Computed properties of PbZn3SeTe3 (Pmm2)

PbZn3SeTe3 was modelled from PbCd3SeTe3 (Pmm2; itself made from Cd4SeTe3 by substitution) by replacing Cd by Zn.

How was it computed?
r2SCAN: meta-GGA DFT (our DFT code), gave the structure
HSE06: hybrid DFT (VASP), relaxed for itself
PBEsol: plane-wave DFT (our DFT code), relaxed for itself

Computing times, on virtual CPUs of a shared AMD EPYC server
Method | k-points | One run
r2SCAN (our DFT code) | 6×3×4 | 61 s on 1 CPU
PBEsol (our DFT code) | 6×3×4 | 49 s on 1 CPU
r2SCAN+rVV10 (our DFT code) | 6×3×4 | 44 s on 1 CPU
DD-r2SCANH (VASP) | 3×2×2 | not given
HSE06 (VASP) | 4×2×3 | not given
One run is the wall time to compute the 8-atom cell from scratch, at fixed geometry with those k-points, plus any analysis of its bands, orbitals and charges, which differs between methods. One run of DD-r2SCANH (VASP) leaves out the run for its permittivity. Semilocal runs correct the energies, forces and stresses of HSE06 (VASP) for a coarse k-mesh, and a single run's time leaves them out.

Spin-orbit coupling is left out of the properties listed below, though the crystal holds Pb and Te. The HSE06 k-mesh is coarse, which can put its gap about 0.05 eV off.

Where are the atoms?
The crystal is orthorhombic (Pmm2). Its primitive cell in fractional coordinates:
a, b, c = 4.406, 8.763, 6.436 Å; α, β, γ = 90°, 90°, 90°
Se 0.5 0 0.6686
Zn 0.5 0.7397 0.5087
Zn 0 0.5 0.0169
Zn 0.5 0.2603 0.5087
Te 0 0.7308 0.2798
Te 0.5 0.5 0.7755
Te 0 0.2692 0.2798
Pb 0 0 0.9621

What does the calculation predict?
Property | Method and value
Band gap (eV) | r2SCAN gives 1.06, HSE06 gives 1.42, PBEsol gives 0.69
Formation energy (eV/atom) | r2SCAN gives −0.493, HSE06 gives −0.518, PBEsol gives −0.329
Volume per atom (Å³) | r2SCAN gives 31.06, HSE06 gives 31.44, PBEsol gives 30.29
Harmonic-mean electron mass (m_e) | r2SCAN gives 0.256, HSE06 gives 0.255, PBEsol gives 0.235
Harmonic-mean hole mass (m_e) | r2SCAN gives 0.59, HSE06 gives 0.58, PBEsol gives 0.55
Long-wavelength refractive index | r2SCAN gives 2.85, PBEsol gives 3.07

In r2SCAN the gap is indirect; the valence edge is mainly Te p and Se p.

What is known of its stability?
At 0 K, r2SCAN finds a vibration that is very soft or unstable.